Relaxed structures: Cd3SeTe2

In Cd3SeTe2, one Te atom in 12 (site 2 of 2) was replaced by S or Sb. All runs used one cell of 36 atoms, in which the atoms and the lattice relaxed.

Cd3SeTe2 (P63mc), relaxed in r2SCAN+D3(BJ):
{"group": "P6_3mc", "cell": {"a": 4.508, "c": 22.145}, "sites": [["Cd", "2b", "1/3", "2/3", 0.3402], ["Cd", "2b", "1/3", "2/3", 0.667], ["Cd", "2b", "1/3", "2/3", 0.9931], ["Se", "2b", "1/3", "2/3", 0.4597], ["Te", "2b", "1/3", "2/3", 0.1209], ["Te", "2b", "1/3", "2/3", 0.7941]]}

S substituting for Te (site 2 of 2) in Cd3SeTe2 (P63mc), 1 in 12, relaxed in r2SCAN:
{"group": "P31m", "cell": {"a": 7.811, "c": 22.12}, "sites": [["Cd", "1a", 0, 0, 0.1582], ["Cd", "1a", 0, 0, 0.497], ["Cd", "1a", 0, 0, 0.8347], ["Cd", "2b", "1/3", "2/3", 0.1648], ["Cd", "2b", "1/3", "2/3", 0.5048], ["Cd", "2b", "1/3", "2/3", 0.8308], ["Cd", "3c", 0, 0.3075, 0.3382], ["Cd", "3c", 0, 0.3295, 0.6569], ["Cd", "3c", 0, 0.3366, 0.0078], ["S", "1a", 0, 0, 0.3795], ["Se", "1a", 0, 0, 0.0391], ["Se", "2b", "1/3", "2/3", 0.0441], ["Se", "3c", 0, 0.329, 0.5368], ["Te", "1a", 0, 0, 0.7064], ["Te", "2b", "1/3", "2/3", 0.3771], ["Te", "2b", "1/3", "2/3", 0.7029], ["Te", "3c", 0, 0.3279, 0.2098], ["Te", "3c", 0, 0.3358, 0.8792]]}

S substituting for Te (site 2 of 2) in Cd3SeTe2 (P63mc), 1 in 12, relaxed in PBEsol:
{"group": "P31m", "cell": {"a": 7.734, "c": 21.908}, "sites": [["Cd", "1a", 0, 0, 0.1579], ["Cd", "1a", 0, 0, 0.4971], ["Cd", "1a", 0, 0, 0.8348], ["Cd", "2b", "1/3", "2/3", 0.1651], ["Cd", "2b", "1/3", "2/3", 0.5047], ["Cd", "2b", "1/3", "2/3", 0.8306], ["Cd", "3c", 0, 0.3072, 0.3382], ["Cd", "3c", 0, 0.3294, 0.657], ["Cd", "3c", 0, 0.337, 0.0078], ["S", "1a", 0, 0, 0.3796], ["Se", "1a", 0, 0, 0.0387], ["Se", "2b", "1/3", "2/3", 0.0442], ["Se", "3c", 0, 0.3291, 0.5367], ["Te", "1a", 0, 0, 0.7067], ["Te", "2b", "1/3", "2/3", 0.3769], ["Te", "2b", "1/3", "2/3", 0.7029], ["Te", "3c", 0, 0.3275, 0.2099], ["Te", "3c", 0, 0.336, 0.8792]]}

S substituting for Te (site 2 of 2) in Cd3SeTe2 (P63mc), 1 in 12, relaxed in r2SCAN+D3(BJ):
{"group": "P31m", "cell": {"a": 7.762, "c": 22.0}, "sites": [["Cd", "1a", 0, 0, 0.1577], ["Cd", "1a", 0, 0, 0.497], ["Cd", "1a", 0, 0, 0.8351], ["Cd", "2b", "1/3", "2/3", 0.165], ["Cd", "2b", "1/3", "2/3", 0.5049], ["Cd", "2b", "1/3", "2/3", 0.8305], ["Cd", "3c", 0, 0.3073, 0.3382], ["Cd", "3c", 0, 0.3291, 0.6568], ["Cd", "3c", 0, 0.337, 0.0079], ["S", "1a", 0, 0, 0.3796], ["Se", "1a", 0, 0, 0.0386], ["Se", "2b", "1/3", "2/3", 0.0442], ["Se", "3c", 0, 0.3289, 0.5366], ["Te", "1a", 0, 0, 0.7069], ["Te", "2b", "1/3", "2/3", 0.3771], ["Te", "2b", "1/3", "2/3", 0.7028], ["Te", "3c", 0, 0.3275, 0.2099], ["Te", "3c", 0, 0.3363, 0.8794]]}

Sb substituting for Te (site 2 of 2) in Cd3SeTe2 (P63mc), 1 in 12, spin-polarized, relaxed in r2SCAN:
{"group": "P31m", "cell": {"a": 7.828, "c": 22.398}, "sites": [["Cd", "1a", 0, 0, 0.1598], ["Cd", "1a", 0, 0, 0.5048], ["Cd", "1a", 0, 0, 0.8319], ["Cd", "2b", "1/3", "2/3", 0.1584], ["Cd", "2b", "1/3", "2/3", 0.5076], ["Cd", "2b", "1/3", "2/3", 0.8333], ["Cd", "3c", 0, 0.3253, 0.3323], ["Cd", "3c", 0, 0.3325, 0.0062], ["Cd", "3c", 0, 0.3347, 0.6599], ["Sb", "1a", 0, 0, 0.381], ["Se", "1a", 0, 0, 0.041], ["Se", "2b", "1/3", "2/3", 0.04], ["Se", "3c", 0, 0.3351, 0.5416], ["Te", "1a", 0, 0, 0.7058], ["Te", "2b", "1/3", "2/3", 0.3789], ["Te", "2b", "1/3", "2/3", 0.7071], ["Te", "3c", 0, 0.3325, 0.8793], ["Te", "3c", 0, 0.3347, 0.2056]]}

Sb substituting for Te (site 2 of 2) in Cd3SeTe2 (P63mc), 1 in 12, spin-polarized, relaxed in PBEsol:
{"group": "P31m", "cell": {"a": 7.749, "c": 22.184}, "sites": [["Cd", "1a", 0, 0, 0.1604], ["Cd", "1a", 0, 0, 0.5044], ["Cd", "1a", 0, 0, 0.8317], ["Cd", "2b", "1/3", "2/3", 0.1586], ["Cd", "2b", "1/3", "2/3", 0.507], ["Cd", "2b", "1/3", "2/3", 0.8333], ["Cd", "3c", 0, 0.3258, 0.3326], ["Cd", "3c", 0, 0.3323, 0.0064], ["Cd", "3c", 0, 0.335, 0.6596], ["Sb", "1a", 0, 0, 0.3806], ["Se", "1a", 0, 0, 0.0413], ["Se", "2b", "1/3", "2/3", 0.0399], ["Se", "3c", 0, 0.3348, 0.5414], ["Te", "1a", 0, 0, 0.7057], ["Te", "2b", "1/3", "2/3", 0.3788], ["Te", "2b", "1/3", "2/3", 0.7073], ["Te", "3c", 0, 0.3323, 0.8794], ["Te", "3c", 0, 0.335, 0.2059]]}

Sb substituting for Te (site 2 of 2) in Cd3SeTe2 (P63mc), 1 in 12, spin-polarized, relaxed in r2SCAN+D3(BJ):
{"group": "P31m", "cell": {"a": 7.778, "c": 22.283}, "sites": [["Cd", "1a", 0, 0, 0.1599], ["Cd", "1a", 0, 0, 0.5051], ["Cd", "1a", 0, 0, 0.8317], ["Cd", "2b", "1/3", "2/3", 0.1583], ["Cd", "2b", "1/3", "2/3", 0.5074], ["Cd", "2b", "1/3", "2/3", 0.8333], ["Cd", "3c", 0, 0.3252, 0.3323], ["Cd", "3c", 0, 0.3324, 0.0063], ["Cd", "3c", 0, 0.3349, 0.6598], ["Sb", "1a", 0, 0, 0.3813], ["Se", "1a", 0, 0, 0.0411], ["Se", "2b", "1/3", "2/3", 0.0399], ["Se", "3c", 0, 0.335, 0.5415], ["Te", "1a", 0, 0, 0.7057], ["Te", "2b", "1/3", "2/3", 0.379], ["Te", "2b", "1/3", "2/3", 0.7072], ["Te", "3c", 0, 0.3323, 0.8795], ["Te", "3c", 0, 0.3349, 0.2058]]}
